Triclinic Se5S4 from first principles

Se5S4 was derived from Te (P3121) by replacing Te by Se, then replacing 44.4% of the Se by S in an ordered pattern.

Method
PBE+D3(BJ): plane-wave DFT (GPAW), gave the structure
HSEsol: hybrid DFT (VASP), at the PBE+D3(BJ) geometry
MACE-MPA-0+D3(BJ): machine-learned potential, relaxed for itself

Computing times, on virtual CPUs of a shared server
Method | k-points | One run
PBE+D3(BJ) (GPAW) | 5×5×5 | 2.2 min on 2 CPUs
r2SCAN+rVV10 (VASP) | 5×5×5 | not given
HSEsol (VASP) | 3×3×3 | not given
MACE-MPA-0+D3(BJ) | n/a | under 1 s on 1 CPU
One run is the wall time to compute the 9-atom cell from scratch, at fixed geometry with those k-points, plus any analysis of its bands, orbitals and charges, which differs between methods.

The HSEsol k-mesh misses a band edge, which was reached by a step of 0.40 eV along the PBE+D3(BJ) bands. The formation energy's elemental references include the S8 molecule.

Structure
The crystal is triclinic (P1). Its primitive cell in POSCAR format:
Se5S4
1.0
4.1403 0.0065 4.8257
-2.065 3.5056 4.8257
-2.1001 -3.5534 4.8469
S Se
4 5
Direct
0.2551 0.0351 0.0431
0.5879 0.3708 0.3755
0.8201 0.0346 0.8125
0.5989 0.5953 0.8074
0.9366 0.7023 0.694
0.1412 0.3791 0.1373
0.4794 0.712 0.4768
0.2577 0.2527 0.4992
0.9232 0.9181 0.1542

Properties
Property | Method and value
Band gap (eV) | PBE+D3(BJ) gives 0.96, HSEsol gives 1.72
Formation energy (eV/atom) | PBE+D3(BJ) gives −0.009, MACE-MPA-0+D3(BJ) gives 0.007
Volume per atom (Å³) | PBE+D3(BJ) gives 23.59, MACE-MPA-0+D3(BJ) gives 27.62
Bulk modulus (GPa) | MACE-MPA-0+D3(BJ) gives 18

In PBE+D3(BJ) the gap is indirect; the valence edge is mainly Se p and S p; the conduction edge is mainly Se p and S p.

Stability
At 0 K, MACE-MPA-0+D3(BJ) finds no imaginary vibration in a supercell of 72 atoms.